Relaxed structures: NbWTe4

One point defect at a time was put into NbWTe4: Nb vacancy; Te-on-Nb antisite; Nb-on-Te antisite (next to 3 W). The perfect cell has 24 atoms. Its lattice was held, and the atoms relaxed.

A neutral Nb-on-Te antisite (next to 3 W) in NbWTe4 (P-6m2), 24-atom cell, relaxed in rev-vdW-DF2 (VASP):
{"group": "P3m1", "cell": {"a": 7.202, "c": 13.888}, "sites": [["Nb", "1a", 0, 0, 0.6359], ["Nb", "1a", 0, 0, 0.9991], ["Nb", "3d", 0.5035, 0.0071, 0.996], ["Te", "1a", 0, 0, 0.3639], ["Te", "1c", "2/3", "1/3", 0.1332], ["Te", "1c", "2/3", "1/3", 0.8596], ["Te", "3d", 0.0003, 0.5002, 0.3752], ["Te", "3d", 0.1646, 0.3293, 0.8625], ["Te", "3d", 0.1679, 0.3358, 0.1297], ["Te", "3d", 0.5022, 0.0045, 0.6326], ["W", "1c", "2/3", "1/3", 0.5015], ["W", "3d", 0.154, 0.308, 0.5063]]}
